Computed properties of W2Se3Te (Imm2)

The starting structure is that of WSe2 (P6_3/mmc), with 1/4 of the Se replaced by Te in one ordered arrangement.

PBE+D3(BJ): plane-wave DFT (VASP), gave the structure
PET-MAD-S 1.6+D3(BJ): machine-learned potential, relaxed for itself

Computing times, on virtual CPUs of a shared server
Method | k-points | One run
PBE+D3(BJ) (VASP) | 8×8×8 | 2.7 min on 6 CPUs
PET-MAD-S 1.6+D3(BJ) | n/a | under 1 s on 1 CPU
One run is the wall time to compute the 12-atom cell from scratch, at fixed geometry with those k-points, plus any analysis of its bands, orbitals and charges, which differs between methods.

Spin-orbit coupling is left out of the properties listed below, though the crystal holds Te and W.

Method | Band gap (eV) | Formation energy (eV/atom) | Volume per atom (Å³) | Bulk modulus (GPa)
PBE+D3(BJ) | 0.84 | −0.418 | 21.02 | n/a
PET-MAD-S 1.6+D3(BJ) | n/a | −0.477 | 22.03 | 42

In PBE+D3(BJ) the gap is indirect; the valence edge is mainly W d; the conduction edge is mainly W d.

At 0 K, PET-MAD-S 1.6+D3(BJ) finds no imaginary vibration in a supercell of 24 atoms.

The crystal is orthorhombic, Imm2 (No. 44), with a = 3.335 Å, b = 26.220 Å, c = 5.767 Å. Its sites are Se 4d (0, 0.4354, 0.331), 4d (0, 0.1864, 0.669), 4d (0, 0.3136, 0.666); Te 4d (0, 0.0712, 0.334); W 2a (0, 0, 0.675), 4d (0, 0.2497, 0.334), 2b (1/2, 0, 0.157).